Relaxed structures: TiSiO4

A uniaxial stress strained TiSiO4 along [110]. Positive strain is tensile. The atoms and the rest of the lattice relaxed, so that the only stress is the imposed one.

TiSiO4 (I41/a), relaxed in PBEsol (VASP):
{"group": "I4_1/a", "origin": 2, "cell": {"a": 4.571, "c": 10.109}, "sites": [["O", "16f", 0.177, 0.0171, 0.2969], ["Si", "4b", 0, 0.25, 0.625], ["Ti", "4a", 0, 0.25, 0.125]]}

TiSiO4 (I41/a), +1.5% uniaxial strain along [110], relaxed in r2SCAN (VASP):
{"group": "C2/c", "cell": {"a": 6.422, "b": 10.155, "c": 4.586, "beta": 134.35}, "sites": [["O", "8f", 0.174, 0.2986, 0.1578], ["O", "8f", 0.234, 0.0479, 0.3081], ["Si", "4e", 0, 0.3777, 0.25], ["Ti", "4e", 0, 0.1251, 0.75]]}

TiSiO4 (I41/a), +1.5% uniaxial strain along [110], relaxed in PBEsol (VASP):
{"group": "C2/c", "cell": {"a": 6.415, "b": 10.073, "c": 4.58, "beta": 134.27}, "sites": [["O", "8f", 0.1747, 0.2972, 0.1576], ["O", "8f", 0.233, 0.0463, 0.3047], ["Si", "4e", 0, 0.3785, 0.25], ["Ti", "4e", 0, 0.1256, 0.75]]}

TiSiO4 (I41/a), +3% uniaxial strain along [110], relaxed in r2SCAN (VASP):
{"group": "C2/c", "cell": {"a": 6.382, "b": 10.109, "c": 4.603, "beta": 133.71}, "sites": [["O", "8f", 0.1724, 0.2987, 0.1562], ["O", "8f", 0.2344, 0.0472, 0.3082], ["Si", "4e", 0, 0.3804, 0.25], ["Ti", "4e", 0, 0.1254, 0.75]]}

TiSiO4 (I41/a), +3% uniaxial strain along [110], relaxed in PBEsol (VASP):
{"group": "C2/c", "cell": {"a": 6.363, "b": 10.034, "c": 4.589, "beta": 133.52}, "sites": [["O", "8f", 0.1726, 0.2974, 0.1558], ["O", "8f", 0.2336, 0.0456, 0.3034], ["Si", "4e", 0, 0.3822, 0.25], ["Ti", "4e", 0, 0.1264, 0.75]]}

TiSiO4 (I41/a), +4.5% uniaxial strain along [110], relaxed in r2SCAN (VASP):
{"group": "C2/c", "cell": {"a": 6.341, "b": 10.065, "c": 4.619, "beta": 133.04}, "sites": [["O", "8f", 0.1709, 0.2987, 0.155], ["O", "8f", 0.2351, 0.0465, 0.3083], ["Si", "4e", 0, 0.3833, 0.25], ["Ti", "4e", 0, 0.1258, 0.75]]}

TiSiO4 (I41/a), +4.5% uniaxial strain along [110], relaxed in PBEsol (VASP):
{"group": "C2/c", "cell": {"a": 6.304, "b": 9.997, "c": 4.593, "beta": 132.69}, "sites": [["O", "8f", 0.1706, 0.2974, 0.1548], ["O", "8f", 0.2349, 0.0446, 0.3015], ["Si", "4e", 0, 0.3865, 0.25], ["Ti", "4e", 0, 0.1275, 0.75]]}

TiSiO4 (I41/a), +4.5% uniaxial strain along [110], other dimensions held, relaxed in r2SCAN (VASP):
{"group": "C2/c", "cell": {"a": 6.461, "b": 10.197, "c": 4.673, "beta": 133.74}, "sites": [["O", "8f", 0.1735, 0.3003, 0.1576], ["O", "8f", 0.2346, 0.0483, 0.3098], ["Si", "4e", 0, 0.3802, 0.25], ["Ti", "4e", 0, 0.1246, 0.75]]}

TiSiO4 (I41/a), +4.5% uniaxial strain along [110], other dimensions held, relaxed in PBEsol (VASP):
{"group": "C2/c", "cell": {"a": 6.462, "b": 10.115, "c": 4.673, "beta": 133.74}, "sites": [["O", "8f", 0.1736, 0.2989, 0.1567], ["O", "8f", 0.2335, 0.0468, 0.3059], ["Si", "4e", 0, 0.3812, 0.25], ["Ti", "4e", 0, 0.1255, 0.75]]}
